Computed properties of In3GaAs2Bi2 (R3m)

This crystal was derived from In3GaAs2Sb2 (R3m; itself made from InAs by substitution) by replacing Sb by Bi.

Method
Structure relaxed by PBE in the program VASP. Relaxed separately: the machine-learned potential PET-OMAD-S.

Computing times, on virtual CPUs of a shared server
Method | k-points | One run
PBE (VASP) | 7×7×7 | 3 min on 4 CPUs
PET-OMAD-S | n/a | under 1 s on 1 CPU
One run is the wall time to compute the 8-atom cell from scratch, at fixed geometry with those k-points, plus any analysis of its bands, orbitals and charges, which differs between methods.

Properties
Property | Method and value
Formation energy (eV/atom) | PBE gives −0.085, PET-OMAD-S gives −0.045
Volume per atom (Å³) | PBE gives 33.12, PET-OMAD-S gives 31.35
Bulk modulus (GPa) | PET-OMAD-S gives 43
Shear modulus (GPa) | PET-OMAD-S gives 18
Highest TO phonon at Γ (cm⁻¹) | PBE gives 193, PET-OMAD-S gives 206

It has no band gap in PBE. mBJ in the program VASP has no result, as it failed a test of convergence.

Stability
At 0 K, PBE finds no imaginary vibration at the zone centre, though PET-OMAD-S finds a vibration that is very soft or unstable.

Structure
The crystal is trigonal (R3m). Its primitive cell in POSCAR format:
In3GaAs2Bi2
1.0
-2.2671 -3.9267 0
-2.2671 3.9267 0
2.2671 1.3089 -14.8842
Ga As In Bi
1 2 3 2
Direct
0.1263 0.5631 0.6894
0.0037 0.0018 0.0055
0.4942 0.7471 0.2413
0.6347 0.3173 0.952
0.6137 0.8069 0.4206
0.1244 0.0622 0.1867
0.5013 0.2507 0.752
0.0017 0.5008 0.5025